Relaxed structures: LaYGaGe

In LaYGaGe, a fraction x of the Ga atoms was replaced by In. Every composition used one cell of 12 atoms with 3 of these sites, and the atoms and the lattice relaxed.

LaYGaGe (C2), relaxed in r2SCAN:
{"group": "C2", "cell": {"a": 4.453, "b": 11.205, "c": 4.083, "beta": 90.01}, "sites": [["Ga", "2b", 0, 0.5722, 0.5], ["Ge", "2a", 0, 0.7208, 0], ["La", "2a", 0, 0.0003, 0], ["Y", "2b", 0, 0.2781, 0.5]]}

LaYGaGe (C2), relaxed in PBEsol:
{"group": "C2", "cell": {"a": 4.384, "b": 11.099, "c": 4.03, "beta": 90.01}, "sites": [["Ga", "2b", 0, 0.5719, 0.5], ["Ge", "2a", 0, 0.7204, 0], ["La", "2a", 0, 0.9994, 0], ["Y", "2b", 0, 0.2798, 0.5]]}

LaYGaGe (started in C2), relaxed in r2SCAN+SOC:
{"group": "Amm2", "cell": {"a": 4.081, "b": 4.452, "c": 11.205}, "sites": [["Ga", "2b", 0.5, 0, 0.4278], ["Ge", "2a", 0, 0, 0.2792], ["La", "2a", 0, 0, 0.9997], ["Y", "2b", 0.5, 0, 0.7219]]}

LaYGaGe (C2), relaxed in HSE06:
{"group": "C2", "cell": {"a": 4.452, "b": 11.198, "c": 4.089, "beta": 90.01}, "sites": [["Ga", "2b", 0, 0.5719, 0.5], ["Ge", "2a", 0, 0.7205, 0], ["La", "2a", 0, 0.0006, 0], ["Y", "2b", 0, 0.2784, 0.5]]}

LaYGaGe (C2), relaxed in HSEsol+SOC:
{"group": "C2", "cell": {"a": 4.406, "b": 11.104, "c": 4.047, "beta": 90.01}, "sites": [["Ga", "2b", 0, 0.5724, 0.5], ["Ge", "2a", 0, 0.72, 0], ["La", "2a", 0, 0.0001, 0], ["Y", "2b", 0, 0.2789, 0.5]]}

La3Y3InGa2Ge3 (C2), relaxed in PBEsol:
{"group": "C2", "cell": {"a": 9.289, "b": 11.181, "c": 6.028, "beta": 104.32}, "sites": [["Ga", "4c", 0.1705, 0.094, 0.8364], ["Ge", "2a", 0, 0.948, 0], ["Ge", "4c", 0.1698, 0.4416, 0.3267], ["In", "2b", 0, 0.5998, 0.5], ["La", "2a", 0, 0.6707, 0], ["La", "4c", 0.1579, 0.1666, 0.3316], ["Y", "2b", 0, 0.891, 0.5], ["Y", "4c", 0.1693, 0.3859, 0.8326]]}

La3Y3InGa2Ge3 (C2), relaxed in r2SCAN+SOC:
{"group": "C2", "cell": {"a": 9.412, "b": 11.291, "c": 6.113, "beta": 104.16}, "sites": [["Ga", "4c", 0.1699, 0.0935, 0.8353], ["Ge", "2a", 0, 0.9474, 0], ["Ge", "4c", 0.1699, 0.4413, 0.327], ["In", "2b", 0, 0.6001, 0.5], ["La", "2a", 0, 0.6694, 0], ["La", "4c", 0.1583, 0.1658, 0.3316], ["Y", "2b", 0, 0.8922, 0.5], ["Y", "4c", 0.1694, 0.3878, 0.833]]}

La3Y3InGa2Ge3 (C2), relaxed in HSE06:
{"group": "C2", "cell": {"a": 9.42, "b": 11.281, "c": 6.117, "beta": 104.23}, "sites": [["Ga", "4c", 0.1696, 0.0939, 0.8351], ["Ge", "2a", 0, 0.9478, 0], ["Ge", "4c", 0.1698, 0.4417, 0.3274], ["In", "2b", 0, 0.6, 0.5], ["La", "2a", 0, 0.669, 0], ["La", "4c", 0.1588, 0.1657, 0.3318], ["Y", "2b", 0, 0.8917, 0.5], ["Y", "4c", 0.1695, 0.3874, 0.8331]]}

La3Y3InGa2Ge3 (C2), relaxed in HSEsol+SOC:
{"group": "C2", "cell": {"a": 9.324, "b": 11.183, "c": 6.054, "beta": 104.24}, "sites": [["Ga", "4c", 0.1698, 0.0934, 0.8356], ["Ge", "2a", 0, 0.9482, 0], ["Ge", "4c", 0.1698, 0.4423, 0.3272], ["In", "2b", 0, 0.5996, 0.5], ["La", "2a", 0, 0.6695, 0], ["La", "4c", 0.1587, 0.1661, 0.3319], ["Y", "2b", 0, 0.8912, 0.5], ["Y", "4c", 0.1694, 0.3869, 0.8328]]}

La3Y3In2GaGe3 (C2), relaxed in PBEsol:
{"group": "C2", "cell": {"a": 9.401, "b": 11.271, "c": 6.092, "beta": 104.54}, "sites": [["Ga", "2a", 0, 0.2588, 0], ["Ge", "2b", 0, 0.6025, 0.5], ["Ge", "4c", 0.164, 0.1106, 0.8394], ["In", "4c", 0.1608, 0.7661, 0.3299], ["La", "2b", 0, 0.3316, 0.5], ["La", "4c", 0.1774, 0.8373, 0.8364], ["Y", "2a", 0, 0.5518, 0], ["Y", "4c", 0.1644, 0.0565, 0.3336]]}

La3Y3In2GaGe3 (C2), relaxed in r2SCAN+SOC:
{"group": "C2", "cell": {"a": 9.524, "b": 11.381, "c": 6.178, "beta": 104.37}, "sites": [["Ga", "2a", 0, 0.2584, 0], ["Ge", "2b", 0, 0.6023, 0.5], ["Ge", "4c", 0.1637, 0.1101, 0.8391], ["In", "4c", 0.1617, 0.7661, 0.331], ["La", "2b", 0, 0.3311, 0.5], ["La", "4c", 0.1767, 0.8362, 0.8365], ["Y", "2a", 0, 0.5538, 0], ["Y", "4c", 0.1643, 0.0577, 0.3331]]}

LaYInGe (Amm2), relaxed in r2SCAN:
{"group": "Amm2", "cell": {"a": 4.245, "b": 4.578, "c": 11.462}, "sites": [["Ge", "2a", 0, 0, 0.2719], ["In", "2b", 0.5, 0, 0.4316], ["La", "2a", 0, 0, 0.0019], ["Y", "2b", 0.5, 0, 0.7232]]}

LaYInGe (started in Amm2), relaxed in PBEsol:
{"group": "C2", "cell": {"a": 4.506, "b": 11.349, "c": 4.193, "beta": 90.01}, "sites": [["Ge", "2a", 0, 0.7277, 0], ["In", "2b", 0, 0.5684, 0.5], ["La", "2a", 0, 0.9972, 0], ["Y", "2b", 0, 0.2781, 0.5]]}

LaYInGe (Amm2), relaxed in r2SCAN+SOC:
{"group": "Amm2", "cell": {"a": 4.244, "b": 4.576, "c": 11.461}, "sites": [["Ge", "2a", 0, 0, 0.2719], ["In", "2b", 0.5, 0, 0.4316], ["La", "2a", 0, 0, 0.0019], ["Y", "2b", 0.5, 0, 0.7232]]}

LaYInGe (Amm2), relaxed in HSE06:
{"group": "Amm2", "cell": {"a": 4.243, "b": 4.575, "c": 11.448}, "sites": [["Ge", "2a", 0, 0, 0.2725], ["In", "2b", 0.5, 0, 0.4316], ["La", "2a", 0, 0, 0.0017], ["Y", "2b", 0.5, 0, 0.7228]]}

LaYInGe (Amm2), relaxed in HSEsol+SOC:
{"group": "Amm2", "cell": {"a": 4.202, "b": 4.527, "c": 11.343}, "sites": [["Ge", "2a", 0, 0, 0.273], ["In", "2b", 0.5, 0, 0.4312], ["La", "2a", 0, 0, 0.002], ["Y", "2b", 0.5, 0, 0.7224]]}
